Magnetic moments of DyMn4Ge8 (I4/mmm)

The starting structure is that of YMn4Al8 (I4/mmm), with Y replaced by Dy, and Al replaced by Ge.

VASP relaxed the atoms and the lattice in PBE, with PBE PAW potentials (Mn_pv, Ge_d, Dy_3), a 520 eV cutoff, Gaussian smearing of 0.1 eV and 6×6×6 k-points along the computed cell's own vectors. The spins are collinear and spin–orbit coupling is left out, so no moment has an orbital part. An atom's moment is the part within a sphere round it, so the atoms' moments needn't add up to the cell's. In a test, such moments on V to Ni lay typically 0.2 to 0.4 μB from measured ordered moments. In a test, a search of spin orders like the one below ended with antiparallel spins for three in four known antiferromagnets, and with parallel ones for seven in eight ferromagnets.

Computing times, on virtual CPUs of a shared server
Method | k-points | Work | Runs | Total CPU time
PBE (VASP) | 6×6×6 | 1 cell of 13 atoms, relaxed | 6 | 8.1 h
A total includes any relaxation, mostly from another method's geometry, and further runs for band edges, spin states, other properties or references, whose cells and meshes can differ.

The 4f electrons of Dy are frozen in the core, as in Dy³⁺, so no computed moment includes theirs. By Hund's rules the free ion has 10 μB, from spin and orbit together, and a crystal's field can lower that. The PBE formation energy is against the pure elements, each relaxed by the same method, and has no fitted corrections. In a test on known compounds, such values lay typically 0.05 eV per atom from measured enthalpies, and over 0.18 in one case of ten. It doesn't show whether the crystal is stable against other compounds.

Net spin moment of the 13-atom cell, without the 4f electrons of Dy: PBE gives 8.34 μB
Formation energy: PBE gives −0.063 eV/atom
Volume: PBE gives 15.86 Å³ per atom

In PBE the state given has parallel spins, and no gap or one of under 0.1 eV. Its spins started with sizes of 4 μB on Mn. The crystal was first relaxed from a start with parallel spins, and two other patterns of signs were then tried at that geometry. The first state is the one given. The nearest other had antiparallel spins that cancel, and lay within 1 meV per atom of Mn of it, above or below. So small a difference leaves the true order open. The relaxation kept the symmetry of the atoms and their starting spins. Any distortions of under 0.02 Å were then averaged out.

The crystal is tetragonal, I4/mmm (No. 139), with a = 8.848 Å, c = 5.266 Å. These and the sites are of the conventional cell, and the computed one has 13 atoms.

Element | Site | Position | Spin moment in PBE, without the 4f electrons of Dy (μB)
Mn | 8f | 1/4, 1/4, 1/4 | 2.28
Ge | 8i | 0, 0.3401, 0 | −0.07
Ge | 8j | 0, 0.2116, 1/2 | −0.05
Dy | 2a | 0, 0, 0 | −0.23